Relaxed structures: AuCu2GaTe4

One point defect at a time was put into AuCu2GaTe4: Te vacancy; Ga interstitial; Au interstitial. The perfect cell has 32 atoms. Its lattice was held, and the atoms relaxed.

AuCu2GaTe4 (I-42m), relaxed in r2SCAN:
{"group": "I-42m", "cell": {"a": 6.044, "c": 11.951}, "sites": [["Au", "2a", 0, 0, 0], ["Cu", "4d", 0, 0.5, 0.25], ["Ga", "2b", 0, 0, 0.5], ["Te", "8i", 0.246, 0.246, 0.6338]]}

AuCu2GaTe4 (I-42m), relaxed in PBEsol:
{"group": "I-42m", "cell": {"a": 5.99, "c": 11.881}, "sites": [["Au", "2a", 0, 0, 0], ["Cu", "4d", 0, 0.5, 0.25], ["Ga", "2b", 0, 0, 0.5], ["Te", "8i", 0.2475, 0.2475, 0.6348]]}

A neutral Te vacancy in AuCu2GaTe4 (I-42m), 32-atom cell, relaxed in r2SCAN:
31
Lattice="6.044 6.044 0 -6.044 6.044 0 0 -6.044 11.9515" pbc="T T T"
Au -0.028 0.028 0.005
Au -0.059 6.103 0.043
Te 1.564 1.572 1.513
Te 4.472 4.48 1.513
Te -1.506 4.436 1.585
Te 1.608 7.55 1.585
Cu -2.597 6.416 2.588
Cu -0.372 8.641 2.588
Cu 0.087 3.044 2.954
Cu 3 5.957 2.954
Te -1.315 1.315 4.179
Te 1.471 4.573 4.375
Te -1.491 7.535 4.509
Au 2.967 3.077 5.966
Ga 0.028 6.015 6.02
Au -2.456 2.456 6.27
Ga -0.47 0.47 6.451
Te -4.582 1.509 7.599
Te -1.509 4.582 7.599
Te -1.573 -1.517 7.665
Te 1.517 1.573 7.665
Cu -0.001 -3.002 8.99
Cu -3.08 0.018 9.014
Cu 3.002 0.001 8.99
Cu -0.018 3.08 9.014
Te 1.468 -1.468 10.338
Te -1.55 1.55 10.347
Te 4.498 1.546 10.345
Te 1.518 4.526 10.416
Ga 2.974 -2.974 11.849
Ga 3.022 3.022 11.931

A neutral Te vacancy in AuCu2GaTe4 (I-42m), 32-atom cell, relaxed in PBEsol:
31
Lattice="5.9898 5.9898 0 -5.9898 5.9898 0 0 -5.9898 11.8806" pbc="T T T"
Au -0.017 0.017 0.048
Au -0.233 6.223 0.24
Te 1.588 1.547 1.492
Te 4.443 4.402 1.492
Te -1.472 4.272 1.609
Te 1.718 7.461 1.609
Cu -2.315 6.473 2.296
Cu -0.483 8.304 2.296
Cu 0.146 2.959 2.98
Cu 3.031 5.844 2.98
Te -1.253 1.253 4.176
Te 1.473 4.517 4.379
Te -1.468 7.457 4.431
Au 2.989 3.001 5.917
Ga 0.019 5.971 5.998
Au -2.412 2.412 6.235
Ga -0.472 0.472 6.491
Te -4.549 1.543 7.569
Te -1.543 4.549 7.569
Te -1.605 -1.527 7.664
Te 1.527 1.605 7.664
Cu 0.007 -2.936 8.974
Cu -3.074 0.044 8.96
Cu 2.936 -0.007 8.974
Cu -0.044 3.074 8.96
Te 1.295 -1.295 10.347
Te 4.506 1.484 10.253
Te -1.598 1.598 10.286
Te 1.491 4.499 10.341
Ga 2.846 -2.846 11.734
Ga 3.019 2.971 11.789

A neutral Ga interstitial in AuCu2GaTe4 (I-42m), 32-atom cell, relaxed in r2SCAN:
33
Lattice="6.044 6.044 0 -6.044 6.044 0 0 -6.044 11.9515" pbc="T T T"
Ga 2.979 3.03 0.07
Ga -3.117 3.083 0.132
Au -5.983 5.948 0.112
Te -1.527 4.515 1.639
Te 1.495 7.536 1.639
Te 1.519 1.532 1.655
Te 4.478 4.49 1.655
Cu -0.026 3.004 3.036
Cu -3.043 6.025 3.004
Cu 3.005 6.035 3.036
Cu -0.016 9.053 3.004
Te -1.547 1.513 4.416
Te 1.631 4.378 4.414
Te -4.596 4.561 4.373
Te -1.42 7.429 4.367
Ga -0.032 -0.002 5.916
Ga 0.12 5.889 5.886
Au -3.091 3.056 5.996
Au 3.145 2.865 6.115
Te -1.52 -1.348 7.638
Te -4.603 1.459 7.564
Te 1.314 1.485 7.638
Te -1.494 4.569 7.564
Ga 4.477 1.533 7.753
Cu -0.07 -3.03 9.019
Cu 2.995 0.036 9.019
Cu -3.093 0.047 9.069
Cu -0.081 3.058 9.069
Te 1.533 -1.568 10.374
Te -1.597 1.562 10.428
Te 1.518 4.491 10.397
Te 4.48 1.53 10.592
Au -0.015 -0.02 11.926

A neutral Ga interstitial in AuCu2GaTe4 (I-42m), 32-atom cell, relaxed in PBEsol:
33
Lattice="5.9898 5.9898 0 -5.9898 5.9898 0 0 -5.9898 11.8806" pbc="T T T"
Ga 2.95 3.006 0.069
Ga -3.089 3.055 0.14
Au -5.941 5.907 0.103
Te -1.502 4.487 1.644
Te 1.469 7.458 1.644
Te 1.496 1.513 1.657
Te 4.443 4.46 1.657
Cu -0.03 2.976 3.019
Cu -3.014 5.976 2.988
Cu 2.979 5.986 3.019
Cu -0.02 8.97 2.988
Te -4.545 4.511 4.332
Te -1.42 7.376 4.34
Te -1.543 1.508 4.384
Te 1.613 4.343 4.363
Ga -0.029 -0.005 5.881
Ga 0.118 5.837 5.865
Au -3.067 3.033 5.964
Au 3.088 2.868 6.06
Te -4.535 1.453 7.539
Te -1.488 4.501 7.539
Te -1.508 -1.347 7.603
Te 1.313 1.474 7.603
Ga 4.451 1.504 7.652
Cu -0.071 -3.012 8.967
Cu -3.056 0.038 9.02
Cu 2.977 0.037 8.967
Cu -0.072 3.022 9.02
Te 1.511 -1.546 10.294
Te 1.497 4.458 10.331
Te -1.571 1.537 10.362
Te 4.443 1.513 10.522
Au -0.008 -0.026 11.861

A neutral Au interstitial in AuCu2GaTe4 (I-42m), 32-atom cell, relaxed in r2SCAN:
33
Lattice="6.044 6.044 0 -6.044 6.044 0 0 -6.044 11.9515" pbc="T T T"
Au -0.114 5.991 -0.001
Te 1.375 7.614 1.522
Te 1.564 1.524 1.647
Te 4.516 4.353 1.552
Te -1.608 4.471 1.62
Cu -0.98 0.957 2.079
Cu -0.055 3.021 3.025
Cu -3.045 5.994 3.044
Au 2.908 6.004 3.032
Cu -0.06 8.996 3.063
Te -4.645 4.55 4.366
Te -1.529 7.469 4.432
Te 1.364 4.448 4.517
Te -1.514 1.564 4.58
Ga -0.011 -0.062 6.035
Au 2.995 2.947 6.034
Au -3.208 3.129 6.089
Ga -0.084 6.016 6.057
Te -1.533 -1.522 7.587
Te -4.623 1.449 7.614
Te 1.437 1.443 7.618
Te -1.547 4.529 7.647
Cu -0.075 -3.067 8.978
Cu -3.061 -0.032 8.952
Cu 2.975 -0.016 9.01
Cu -0.057 2.97 8.984
Te 1.426 -1.529 10.328
Te -1.609 1.501 10.343
Te 1.491 4.481 10.316
Te 4.45 1.516 10.388
Ga 2.908 -3.023 11.845
Ga 2.957 3.024 11.942
Au 0.015 5.992 11.919

A neutral Au interstitial in AuCu2GaTe4 (I-42m), 32-atom cell, relaxed in PBEsol:
33
Lattice="5.9898 5.9898 0 -5.9898 5.9898 0 0 -5.9898 11.8806" pbc="T T T"
Te 1.34 7.538 1.52
Te 1.547 1.502 1.649
Te 4.486 4.334 1.55
Te -1.586 4.426 1.626
Cu -1.027 1.023 2.004
Cu -0.039 2.998 3.015
Cu -3.022 5.932 3.025
Au 2.88 5.961 3.018
Cu -0.067 8.923 3.047
Te -4.598 4.499 4.334
Te -1.528 7.407 4.389
Te -1.498 1.558 4.547
Te 1.366 4.403 4.495
Ga -0.009 -0.067 6.005
Au 2.974 2.912 6.002
Au -3.163 3.086 6.038
Ga -0.087 5.967 6.024
Te -1.529 -1.519 7.559
Te -4.572 1.446 7.579
Te 1.433 1.436 7.589
Te -1.54 4.477 7.611
Cu -0.074 -3.043 8.927
Cu -3.034 -0.031 8.901
Cu -0.054 2.944 8.935
Cu 2.949 -0.022 8.957
Te 1.478 4.442 10.246
Te 1.404 -1.511 10.255
Te -1.584 1.479 10.275
Te 4.422 1.485 10.314
Ga 2.885 -2.994 11.782
Au 0.028 5.942 11.846
Au -0.12 -0.066 11.878
Ga 2.934 2.982 11.876
